Relaxed structures: CdHgAsI

Films of CdHgAsI with (11-20) faces were cut to different thicknesses. Each has the bulk's composition, and bare surfaces. Indices refer to the conventional cell of the ordered crystal (R3m). The in-plane lattice was held at the bulk's, and all atoms relaxed.

The (11-20) surface of CdHgAsI (R3m), 4.4 Å film, relaxed in LDA (VASP):
8
Lattice="7.8585 -0.0001 0 -2.5171 7.2808 0 0 0 15.2239" pbc="T T F"
As 3.887 2.517 6.002
I -0.973 6.151 6.745
Cd 6.059 3.46 6.872
Hg 4.303 0.613 7.592
Hg 3.045 4.254 7.632
Cd 4.8 7.1 8.352
I 0.286 2.51 8.478
As 2.628 6.158 9.222

The (11-20) surface of CdHgAsI (R3m), 6.7 Å film, relaxed in LDA (VASP):
12
Lattice="7.8585 -0.0001 0 -2.5171 7.2808 0 0 0 17.4477" pbc="T T F"
As 3.642 2.622 6.204
I -0.962 6.353 6.56
Cd 5.76 3.848 6.788
Hg 4.573 0.467 7.133
I -0.043 2.746 8.724
Hg 3.291 3.109 8.724
As 2.889 5.949 8.724
Cd 5.152 7.121 8.724
Hg 4.573 0.467 10.315
Cd 5.76 3.848 10.66
I -0.962 6.353 10.888
As 3.642 2.622 11.244

The (11-20) surface of CdHgAsI (R3m), 8.9 Å film, relaxed in LDA (VASP):
16
Lattice="7.8585 -0.0001 0 -2.5171 7.2808 0 0 0 19.6716" pbc="T T F"
As 3.74 2.752 6.084
I -1.032 6.36 6.734
Cd 5.933 3.725 6.83
Hg 4.409 0.643 7.257
Hg 3.352 3.466 8.558
I 0.09 2.674 8.651
Cd 4.942 7.059 8.73
As 2.602 6.084 8.806
As 3.861 2.443 10.866
Cd 6.2 3.419 10.942
I -1.168 6.314 11.021
Hg 2.093 7.107 11.113
Hg 3.15 4.284 12.415
Cd 7.192 0.085 12.842
I 0.227 2.72 12.938
As 2.481 6.392 13.588
